Relaxed structures: Mo2C

Hydrostatic pressure was applied to Mo2C. The atoms and the lattice relaxed at each pressure.

Mo2C (Pbcn), at 2.5 GPa, relaxed in LDA:
{"group": "Pbcn", "cell": {"a": 4.679, "b": 5.951, "c": 5.136}, "sites": [["C", "4c", 0, 0.3774, 0.75], ["Mo", "8d", 0.2449, 0.1221, 0.5795]]}

Mo2C (Pbcn), at 5 GPa, relaxed in LDA:
{"group": "Pbcn", "cell": {"a": 4.668, "b": 5.937, "c": 5.123}, "sites": [["C", "4c", 0, 0.3776, 0.75], ["Mo", "8d", 0.2445, 0.1221, 0.5795]]}

Mo2C (Pbcn), at 7.5 GPa, relaxed in LDA:
{"group": "Pbcn", "cell": {"a": 4.658, "b": 5.922, "c": 5.111}, "sites": [["C", "4c", 0, 0.3777, 0.75], ["Mo", "8d", 0.2442, 0.122, 0.5794]]}
